Crystal record: Pd2NiF6 (Cmce)

The starting structure is that of Pb2PdF6 (Cmce), with Pd replaced by Ni, and Pb replaced by Pd.

Method
VASP relaxed the atoms and the lattice in PBE+U, with PBE PAW potentials (F, Ni_pv, Pd), a 520 eV cutoff, Gaussian smearing of 0.05 eV, U = 6.2 eV on Ni d and 4×4×5 k-points along the computed cell's own vectors. r2SCAN was run once at that geometry, with no U, from the same starting spins. The spins are collinear and spin–orbit coupling is left out, so no moment has an orbital part. An atom's moment is the part within a sphere round it, so the atoms' moments needn't add up to the cell's. In a test, such moments on V to Ni lay typically 0.2 to 0.4 μB from measured ordered moments. In a test, a search of spin orders like the one below ended with antiparallel spins for three in four known antiferromagnets, and with parallel ones for seven in eight ferromagnets.

Computing times, on virtual CPUs of a shared server
Method | k-points | Work | Runs | Total CPU time
PBE+U (VASP) | 4×4×5 | 1 cell of 18 atoms, relaxed | 4 | 13 h
r2SCAN (VASP) | 4×4×5 | 1 cell of 18 atoms, fixed geometry | 1 | 2.5 h
A total includes any relaxation, mostly from another method's geometry, and further runs for band edges, spin states, other properties or references, whose cells and meshes can differ.

A machine-learned potential finds that the relaxed structure, once disturbed, distorts and gains about 48 meV per atom or more. The atoms moved far, or the cell changed much in shape, as it relaxed. So its bonds may not be those of the starting structure. The PBE+U formation energy is against the pure elements, each relaxed by the same method but with no U on Ni. It includes the fitted corrections of Wang et al. (2021) that the Materials Project uses: −0.462 eV for each F and −2.541 eV for each Ni. In a test on known compounds, such values lay typically 0.05 eV per atom from measured enthalpies, and over 0.18 in one case of ten. It doesn't show whether the crystal is stable against other compounds.

Structure
The crystal is orthorhombic (Cmce). Its 18-atom cell in POSCAR format:
Pd2NiF6
1.0
8.2221 -3.2591 0
8.2221 3.2591 0
0 0 4.7535
F Ni Pd
12 2 4
Direct
0.8786 0.6214 0.75
0.1214 0.3786 0.25
0.6214 0.8786 0.25
0.3786 0.1214 0.75
0.7037 0.4555 0.7528
0.2963 0.5445 0.2472
0.7963 0.0445 0.2528
0.0445 0.7963 0.7472
0.2037 0.9555 0.7472
0.9555 0.2037 0.2528
0.4555 0.7037 0.2472
0.5445 0.2963 0.7528
0.5 0.5 0.5
0 0 0
0.8338 0.8338 0.5
0.1662 0.1662 0.5
0.6662 0.6662 0
0.3338 0.3338 0

Spin moments in μB, in the same order of atoms:
PBE+U: 0.00 0.00 0.00 0.00 0.02 0.02 0.02 0.02 0.02 0.02 0.02 0.02 1.83 1.83 0.01 0.01 0.01 0.01
r2SCAN: 0.00 0.00 0.00 0.00 0.04 0.04 0.04 0.04 0.04 0.04 0.04 0.04 1.74 1.74 0.02 0.02 0.02 0.02

Results
Net spin moment of the 18-atom cell: PBE+U gives 4.00 μB, r2SCAN gives 4.00 μB
Formation energy: PBE+U gives −1.654 eV/atom
Volume: PBE+U gives 14.15 Å³ per atom

In PBE+U the state given has parallel spins, and a gap at the computed k-points. Its spins started with sizes of 3 μB on Ni. The crystal was first relaxed from a start with parallel spins, and one other pattern of signs was then tried at that geometry. The first state is the one given. The other had antiparallel spins that cancel, and lay 301 meV per atom of Ni above it. An order that wasn't tried may lie lower. The relaxation kept the symmetry of the atoms and their starting spins. Any distortions of under 0.02 Å were then averaged out.